Relaxed structures: Ba2PdPtH8

In Ba2PdPtH8, a fraction x of the Ba atoms was replaced by Sr. Every composition used one cell of 12 atoms with 2 of these sites, and the atoms and the lattice relaxed.

Ba2PdPtH8 (C2/m), relaxed in MS1 (VASP):
{"group": "C2/m", "cell": {"a": 8.724, "b": 5.137, "c": 8.733, "beta": 117.29}, "sites": [["Ba", "4i", 0.2495, 0, 0.2505], ["H", "8j", 0.0749, 0.2293, 0.4224], ["H", "8j", 0.0779, 0.2712, 0.9246], ["Pd", "2c", 0, 0, 0.5], ["Pt", "2b", 0, 0.5, 0]]}

Ba2PdPtH8 (C2/m), relaxed in optB88-vdW (CP2K):
{"group": "C2/m", "cell": {"a": 8.735, "b": 5.109, "c": 8.742, "beta": 116.89}, "sites": [["Ba", "4i", 0.2499, 0.5, 0.7489], ["H", "8j", 0.0765, 0.2338, 0.422], ["H", "8j", 0.0785, 0.2665, 0.923], ["Pd", "2c", 0, 0, 0.5], ["Pt", "2b", 0, 0.5, 0]]}

BaSrPdPtH8 (Cm), relaxed in PBEsol (our DFT code):
{"group": "Cm", "cell": {"a": 8.348, "b": 4.943, "c": 8.356, "beta": 117.94}, "sites": [["Ba", "2a", 0.4996, 0, 0.5006], ["H", "4b", 0.1603, 0.2581, 0.3147], ["H", "4b", 0.1781, 0.2374, 0.8412], ["H", "4b", 0.3239, 0.2617, 0.1594], ["H", "4b", 0.3376, 0.2428, 0.6849], ["Pd", "2a", 0.2581, 0, 0.7624], ["Pt", "2a", 0.2422, 0.5, 0.2376], ["Sr", "2a", 0.0002, 0, 0.999]]}

BaSrPdPtH8 (Cm), relaxed in MS1 (VASP):
{"group": "Cm", "cell": {"a": 8.52, "b": 5.076, "c": 8.513, "beta": 118.06}, "sites": [["Ba", "2a", 0.4993, 0, 0.5004], ["H", "4b", 0.1609, 0.2666, 0.3129], ["H", "4b", 0.1806, 0.2297, 0.8401], ["H", "4b", 0.3231, 0.2702, 0.1629], ["H", "4b", 0.3355, 0.2346, 0.6846], ["Pd", "2a", 0.2584, 0, 0.762], ["Pt", "2a", 0.242, 0.5, 0.2384], ["Sr", "2a", 0.0001, 0, 0.9983]]}

BaSrPdPtH8 (Cm), relaxed in optB88-vdW (CP2K):
{"group": "Cm", "cell": {"a": 8.506, "b": 5.033, "c": 8.507, "beta": 117.72}, "sites": [["Ba", "2a", 0, 0.5, 0.5013], ["H", "4b", 0.1595, 0.2609, 0.313], ["H", "4b", 0.1793, 0.2341, 0.8421], ["H", "4b", 0.3231, 0.2655, 0.1593], ["H", "4b", 0.338, 0.2407, 0.6857], ["Pd", "2a", 0.2593, 0, 0.7638], ["Pt", "2a", 0.241, 0.5, 0.2363], ["Sr", "2a", 0.4999, 0.5, 0.9984]]}

Sr2PdPtH8 (C2/m), relaxed in MS1 (VASP):
{"group": "C2/m", "cell": {"a": 8.27, "b": 5.024, "c": 8.283, "beta": 118.45}, "sites": [["H", "8j", 0.0776, 0.235, 0.419], ["H", "8j", 0.0814, 0.2657, 0.9216], ["Pd", "2c", 0, 0, 0.5], ["Pt", "2b", 0, 0.5, 0], ["Sr", "4i", 0.2498, 0, 0.2512]]}

Sr2PdPtH8 (C2/m), relaxed in optB88-vdW (CP2K):
{"group": "C2/m", "cell": {"a": 8.244, "b": 4.962, "c": 8.256, "beta": 118.18}, "sites": [["H", "8j", 0.0796, 0.2411, 0.4184], ["H", "8j", 0.082, 0.2595, 0.9195], ["Pd", "2c", 0, 0, 0.5], ["Pt", "2b", 0, 0.5, 0], ["Sr", "4i", 0.2497, 0.5, 0.7484]]}
